Relaxed structures: Ba2BiTaO6

Biaxial strain was applied to Ba2BiTaO6 in the (10-10) plane. Positive strain is tensile. The atoms and the rest of the lattice relaxed, so that the only stress is the imposed one.

Ba2BiTaO6 (R-3), -2% biaxial strain in the (10-10) plane, relaxed in r2SCAN:
{"group": "P-1", "cell": {"a": 5.932, "b": 5.936, "c": 6.004, "alpha": 62.1, "beta": 62.0, "gamma": 60.43}, "sites": [["Ba", "2i", 0.2488, 0.2495, 0.2556], ["Bi", "1a", 0, 0, 0], ["O", "2i", 0.2138, 0.7604, 0.3253], ["O", "2i", 0.2912, 0.664, 0.7935], ["O", "2i", 0.3039, 0.2356, 0.7033], ["Ta", "1h", 0.5, 0.5, 0.5]]}

Ba2BiTaO6 (R-3), -2% biaxial strain in the (10-10) plane, relaxed in PBEsol:
{"group": "P-1", "cell": {"a": 5.887, "b": 5.892, "c": 5.97, "alpha": 62.33, "beta": 62.21, "gamma": 60.69}, "sites": [["Ba", "2i", 0.2493, 0.2482, 0.2573], ["Bi", "1a", 0, 0, 0], ["O", "2i", 0.2084, 0.7618, 0.3304], ["O", "2i", 0.2906, 0.6556, 0.8012], ["O", "2i", 0.3103, 0.2283, 0.6977], ["Ta", "1h", 0.5, 0.5, 0.5]]}

Ba2BiTaO6 (R-3), -1% biaxial strain in the (10-10) plane, relaxed in r2SCAN:
{"group": "P-1", "cell": {"a": 5.985, "b": 5.989, "c": 6.019, "alpha": 61.43, "beta": 61.31, "gamma": 60.51}, "sites": [["Ba", "2i", 0.2504, 0.2482, 0.255], ["Bi", "1a", 0, 0, 0], ["O", "2i", 0.2183, 0.7557, 0.3219], ["O", "2i", 0.2863, 0.6656, 0.7923], ["O", "2i", 0.3065, 0.2332, 0.7056], ["Ta", "1h", 0.5, 0.5, 0.5]]}

Ba2BiTaO6 (R-3), -1% biaxial strain in the (10-10) plane, relaxed in PBEsol:
{"group": "P-1", "cell": {"a": 5.94, "b": 5.946, "c": 5.983, "alpha": 61.66, "beta": 61.52, "gamma": 60.76}, "sites": [["Ba", "2i", 0.251, 0.2467, 0.2568], ["Bi", "1a", 0, 0, 0], ["O", "2i", 0.2127, 0.7575, 0.3273], ["O", "2i", 0.2859, 0.657, 0.8003], ["O", "2i", 0.3131, 0.226, 0.6998], ["Ta", "1h", 0.5, 0.5, 0.5]]}

Ba2BiTaO6 (R-3), +1% biaxial strain in the (10-10) plane, relaxed in r2SCAN:
{"group": "P-1", "cell": {"a": 6.025, "b": 6.039, "c": 6.058, "alpha": 60.49, "beta": 61.25, "gamma": 60.55}, "sites": [["Ba", "2i", 0.2478, 0.2497, 0.255], ["Bi", "1a", 0, 0, 0], ["O", "2i", 0.2298, 0.3109, 0.6971], ["O", "2i", 0.2495, 0.7709, 0.6879], ["O", "2i", 0.3348, 0.73, 0.2071], ["Ta", "1h", 0.5, 0.5, 0.5]]}

Ba2BiTaO6 (R-3), +2% biaxial strain in the (10-10) plane, relaxed in r2SCAN:
{"group": "P-1", "cell": {"a": 6.008, "b": 6.021, "c": 6.047, "alpha": 61.25, "beta": 61.27, "gamma": 62.22}, "sites": [["Ba", "2i", 0.2501, 0.2537, 0.2521], ["Bi", "1a", 0, 0, 0], ["O", "2i", 0.2263, 0.7065, 0.3152], ["O", "2i", 0.2596, 0.6794, 0.7776], ["O", "2i", 0.3327, 0.2083, 0.7208], ["Ta", "1h", 0.5, 0.5, 0.5]]}

Ba2BiTaO6 (R-3), +2% biaxial strain in the (10-10) plane, relaxed in PBEsol:
{"group": "P-1", "cell": {"a": 5.965, "b": 5.998, "c": 5.999, "alpha": 61.21, "beta": 62.36, "gamma": 61.28}, "sites": [["Ba", "2i", 0.248, 0.2519, 0.2563], ["Bi", "1a", 0, 0, 0], ["O", "2i", 0.2219, 0.3188, 0.6977], ["O", "2i", 0.253, 0.7822, 0.6752], ["O", "2i", 0.3426, 0.7216, 0.1991], ["Ta", "1h", 0.5, 0.5, 0.5]]}

Ba2BiTaO6 (R-3), +2% biaxial strain in the (10-10) plane, other dimensions held, relaxed in r2SCAN:
{"group": "P-1", "cell": {"a": 6.117, "b": 6.125, "c": 6.125, "alpha": 60.99, "beta": 60.29, "gamma": 60.29}, "sites": [["Ba", "2i", 0.2496, 0.2478, 0.2551], ["Bi", "1a", 0, 0, 0], ["O", "2i", 0.2339, 0.7559, 0.3091], ["O", "2i", 0.275, 0.6677, 0.7891], ["O", "2i", 0.3021, 0.2403, 0.6971], ["Ta", "1h", 0.5, 0.5, 0.5]]}

Ba2BiTaO6 (R-3), +2% biaxial strain in the (10-10) plane, other dimensions held, relaxed in PBEsol:
{"group": "P-1", "cell": {"a": 6.074, "b": 6.103, "c": 6.103, "alpha": 60.99, "beta": 60.18, "gamma": 60.18}, "sites": [["Ba", "2i", 0.2457, 0.2522, 0.2557], ["Bi", "1a", 0, 0, 0], ["O", "2i", 0.2455, 0.7825, 0.2988], ["O", "2i", 0.2728, 0.2682, 0.6833], ["O", "2i", 0.2848, 0.6649, 0.7924], ["Ta", "1h", 0.5, 0.5, 0.5]]}
